Triclinic C3H3P7S3 from first principles

This crystal was derived from C3H3N7O3 (P-1) by replacing O by S, then replacing N by P.

How was it computed?
r2SCAN+D3(BJ): meta-GGA DFT (our DFT code), gave the structure
HSE06+D3(BJ): hybrid DFT (our DFT code), relaxed for itself

Computing times, on virtual CPUs of a shared Intel Xeon server
Method | k-points | One run
r2SCAN+D3(BJ) (our DFT code) | 4×2×2 | 1.7 min on 1 CPU
r2SCAN+D3(BJ) (VASP) | 4×2×2 | not given
r2SCAN+rVV10 (our DFT code) | 4×2×2 | 47 s on 1 CPU
HSE06+D3(BJ) (our DFT code) | 3×2×2 | 91 s on 2 CPUs
One run is the wall time to compute the 32-atom cell from scratch, at fixed geometry with those k-points, plus any analysis of its bands, orbitals and charges, which differs between methods. Semilocal runs correct the energies, forces and stresses of HSE06+D3(BJ) (our DFT code) for a coarse k-mesh, and a single run's time leaves them out.

An atom moved by 1.5 Å as the cell relaxed, so its bonds may not be those that it was built with. The cell's proportions changed by 33% as it relaxed. The formation energy's elemental references include diamond-cubic C, orthorhombic P and the S8 molecule. HSE06+D3(BJ) (our DFT code): In tests on layered crystals, this functional made a layer's own lattice about 1% too small, and put the layers about 3% too close. The HSE06+D3(BJ) k-mesh is coarse, which can put its gap about 0.1 eV off.

What does the calculation predict?
Property | r2SCAN+D3(BJ) | HSE06+D3(BJ)
Band gap (eV) | 0.00 | 0.20
Formation energy (eV/atom) | 0.141 | 0.172
Volume per atom (Å³) | 16.46 | 15.61

It has no band gap in r2SCAN+D3(BJ). rVV10 in our DFT code disagrees on the volume per atom, giving 17.65 Å³. LMBJ in the program VASP has no result, as it failed a test of convergence. The machine-learned potential MACE-MPA-0+D3(BJ) has no result, as it relaxes the crystal to another structure.

What is known of its stability?
At 0 K, rVV10 in our DFT code finds no imaginary vibration at the zone centre. In r2SCAN+D3(BJ) it is unstable against its elements.

Where are the atoms?
data_C3H3P7S3
_symmetry_space_group_name_H-M 'P-1'
_symmetry_Int_Tables_number 2
_cell_length_a 6.217
_cell_length_b 8.74
_cell_length_c 10.158
_cell_angle_alpha 101.46
_cell_angle_beta 95.93
_cell_angle_gamma 100.28
loop_
_atom_site_label
_atom_site_fract_x
_atom_site_fract_y
_atom_site_fract_z
H1 0.4629 0.1829 0.6365
H2 0.7603 0.101 0.2328
H3 0.5619 0.0345 0.3332
C1 0.087 0.2318 0.7115
C2 0.8854 0.1414 0.4456
C3 0.7072 0.1244 0.3324
P1 0.1638 0.8648 0.388
P2 0.3219 0.295 0.6346
P3 0.1601 0.1596 0.4315
P4 0.296 0.2416 0.2571
P5 0.082 0.2989 0.8901
P6 0.2393 0.6179 0.1442
P7 0.6564 0.4685 0.0493
S1 0.6206 0.3214 0.3576
S2 0.255 0.0641 0.1037
S3 0.1331 0.4306 0.2595